Tetragonal CoNi2 from first principles

The starting structure is a calculated one from the Alexandria database (agm003160503).

The geometry is from r2SCAN (our DFT code, 500 eV cutoff) under symmetry constraints. Single-point runs followed with the hybrid HSE06 (VASP). Values from PBEsol (our DFT code) follow a separate relaxation.

Computing times, on virtual CPUs of a shared AMD EPYC server
Method | k-points | One run
r2SCAN (our DFT code) | 15×15×15 | 90 s on 1 CPU
r2SCAN (VASP) | 15×15×15 | not given
PBEsol (our DFT code) | 15×15×15 | 52 s on 1 CPU
r2SCAN+SOC (VASP) | 15×15×15 | not given
mBEEF (VASP) | 15×15×15 | not given
r2SCAN (our DFT code, second run) | 15×15×15 | 58 s on 1 CPU
HSE06 (VASP) | 12×12×12 | not given
PBEsol+DMFT (w2dynamics) | 20×20×20 | not given
One run is the wall time to compute the 3-atom cell from scratch, at fixed geometry with those k-points, plus any analysis of its bands, orbitals and charges, which differs between methods. HSE06 (VASP) takes its exact exchange from every second k-point along each axis. DMFT's k-points and times are for primitive cells, which can have fewer atoms, and one run covers its bands and all the iterations of its loop.

r2SCAN tends to overstate a metal's moments. HSE06 tends to make a metal's bands too wide and its moments too large, so a GGA is often nearer to measurement. The density of states is a broadened average over interpolated bands, and can be 20% or more from the value at the Fermi level itself. Bulk CoNi2 was computed with parallel spins. At its relaxed geometry under PBEsol, the lower of two antiparallel starts ends about 40 meV per magnetic atom higher, and no other order was tried. The k-mesh alone can make changes of about 3% in the density of states, so its trend here is hardly resolved.

Formation energy (eV/atom): r2SCAN gives −0.021, PBEsol gives −0.013
Spin moment per atom (μB): r2SCAN gives 1.08, HSE06 gives 1.14, PBEsol gives 0.99
Volume per atom (Å³): r2SCAN gives 10.55, PBEsol gives 10.39
Bulk modulus (GPa): PBEsol gives 236
Density of states at E_F (states/eV per atom): r2SCAN gives 0.82, HSE06 gives 0.30, PBEsol gives 0.99
Shear modulus (GPa): PBEsol gives 121

It has no band gap in r2SCAN, and the states at the Fermi level are mainly Ni d and Co d. It has none in HSE06 either. The force field EAM disagrees on the shear modulus, giving 58 GPa. The machine-learned potential SevenNet-0 disagrees on the shear modulus, giving 73 GPa. The hybrid HSE06 in our DFT code has no result, as it relaxes the parent to another structure. Dynamical mean-field theory (PBEsol+DMFT in w2dynamics; U = 7.3 eV and J = 0.88 eV on Co d; U = 8.5 eV and J = 0.93 eV on Ni d) describes the paramagnet at 600 K. Such results depend on U and J. The paramagnet is a metal whose quasiparticles are damped, so its mass enhancement is rough. It has a mass enhancement of 2.5 and unscreened d moments of up to 1.1 μB.

A sample of this composition has been made, with a cell that fits Fm-3m (Nesterov et al., 2022).

At 0 K, r2SCAN finds no imaginary vibration at the zone centre.

Tetragonal, I4/mmm (No. 139), with a = 2.446 Å, c = 10.577 Å
Co 2a (0, 0, 0)
Ni 4e (0, 0, 0.3339)